Relaxed structures: ZrWC2

A uniaxial stress strained ZrWC2 along [001]. Positive strain is tensile. Indices refer to the conventional cell of the ordered crystal (Pmm2). The atoms and the rest of the lattice relaxed, so that the only stress is the imposed one.

ZrWC2 (Pmm2), relaxed in LDA (SIESTA):
{"group": "Pmm2", "cell": {"a": 2.846, "b": 3.027, "c": 5.328}, "sites": [["C", "1c", 0.5, 0, 0.3619], ["C", "1d", 0.5, 0.5, 0.8036], ["W", "1b", 0, 0.5, 0.5049], ["Zr", "1a", 0, 0, 0.9962]]}

ZrWC2 (Pmm2), -1% uniaxial strain along [001], relaxed in r2SCAN (VASP):
{"group": "Pmm2", "cell": {"a": 2.874, "b": 3.081, "c": 5.339}, "sites": [["C", "1c", 0.5, 0, 0.3615], ["C", "1d", 0.5, 0.5, 0.806], ["W", "1b", 0, 0.5, 0.5057], ["Zr", "1a", 0, 0, 0.9935]]}

ZrWC2 (Pmm2), -1% uniaxial strain along [001], relaxed in PBE (VASP):
{"group": "Pmm2", "cell": {"a": 2.884, "b": 3.082, "c": 5.344}, "sites": [["C", "1c", 0.5, 0, 0.3622], ["C", "1d", 0.5, 0.5, 0.8052], ["W", "1b", 0, 0.5, 0.5046], ["Zr", "1a", 0, 0, 0.9946]]}

ZrWC2 (Pmm2), -1% uniaxial strain along [001], relaxed in LDA (SIESTA):
{"group": "Pmm2", "cell": {"a": 2.85, "b": 3.038, "c": 5.275}, "sites": [["C", "1c", 0.5, 0, 0.3622], ["C", "1d", 0.5, 0.5, 0.8046], ["W", "1b", 0, 0.5, 0.5039], ["Zr", "1a", 0, 0, 0.9959]]}

ZrWC2 (Pmm2), -2% uniaxial strain along [001], relaxed in r2SCAN (VASP):
{"group": "Pmm2", "cell": {"a": 2.878, "b": 3.091, "c": 5.285}, "sites": [["C", "1c", 0.5, 0, 0.3618], ["C", "1d", 0.5, 0.5, 0.8068], ["W", "1b", 0, 0.5, 0.5046], ["Zr", "1a", 0, 0, 0.9934]]}

ZrWC2 (Pmm2), -2% uniaxial strain along [001], relaxed in PBE (VASP):
{"group": "Pmm2", "cell": {"a": 2.888, "b": 3.092, "c": 5.29}, "sites": [["C", "1c", 0.5, 0, 0.3625], ["C", "1d", 0.5, 0.5, 0.806], ["W", "1b", 0, 0.5, 0.5036], ["Zr", "1a", 0, 0, 0.9945]]}

ZrWC2 (Pmm2), -2% uniaxial strain along [001], relaxed in LDA (SIESTA):
{"group": "Pmm2", "cell": {"a": 2.853, "b": 3.049, "c": 5.221}, "sites": [["C", "1c", 0.5, 0, 0.3626], ["C", "1d", 0.5, 0.5, 0.8056], ["W", "1b", 0, 0.5, 0.5029], ["Zr", "1a", 0, 0, 0.9955]]}

ZrWC2 (Pmm2), -3% uniaxial strain along [001], relaxed in r2SCAN (VASP):
{"group": "Pmm2", "cell": {"a": 2.882, "b": 3.102, "c": 5.232}, "sites": [["C", "1c", 0.5, 0, 0.3624], ["C", "1d", 0.5, 0.5, 0.8076], ["W", "1b", 0, 0.5, 0.5035], ["Zr", "1a", 0, 0, 0.9932]]}

ZrWC2 (Pmm2), -3% uniaxial strain along [001], relaxed in PBE (VASP):
{"group": "Pmm2", "cell": {"a": 2.892, "b": 3.103, "c": 5.236}, "sites": [["C", "1c", 0.5, 0, 0.363], ["C", "1d", 0.5, 0.5, 0.8069], ["W", "1b", 0, 0.5, 0.5026], ["Zr", "1a", 0, 0, 0.9942]]}

ZrWC2 (Pmm2), -3% uniaxial strain along [001], relaxed in LDA (SIESTA):
{"group": "Pmm2", "cell": {"a": 2.857, "b": 3.061, "c": 5.168}, "sites": [["C", "1c", 0.5, 0, 0.3632], ["C", "1d", 0.5, 0.5, 0.8065], ["W", "1b", 0, 0.5, 0.5019], ["Zr", "1a", 0, 0, 0.9951]]}

ZrWC2 (Pmm2), -3% uniaxial strain along [001], other dimensions held, relaxed in r2SCAN (VASP):
{"group": "Pmm2", "cell": {"a": 2.87, "b": 3.072, "c": 5.232}, "sites": [["C", "1c", 0.5, 0, 0.3615], ["C", "1d", 0.5, 0.5, 0.8075], ["W", "1b", 0, 0.5, 0.5037], ["Zr", "1a", 0, 0, 0.9939]]}

ZrWC2 (Pmm2), -3% uniaxial strain along [001], other dimensions held, relaxed in PBE (VASP):
{"group": "Pmm2", "cell": {"a": 2.881, "b": 3.073, "c": 5.236}, "sites": [["C", "1c", 0.5, 0, 0.3621], ["C", "1d", 0.5, 0.5, 0.8068], ["W", "1b", 0, 0.5, 0.5029], ["Zr", "1a", 0, 0, 0.9949]]}

ZrWC2 (Pmm2), -3% uniaxial strain along [001], other dimensions held, relaxed in LDA (SIESTA):
{"group": "Pmm2", "cell": {"a": 2.846, "b": 3.027, "c": 5.168}, "sites": [["C", "1c", 0.5, 0, 0.3622], ["C", "1d", 0.5, 0.5, 0.8064], ["W", "1b", 0, 0.5, 0.5023], ["Zr", "1a", 0, 0, 0.9958]]}
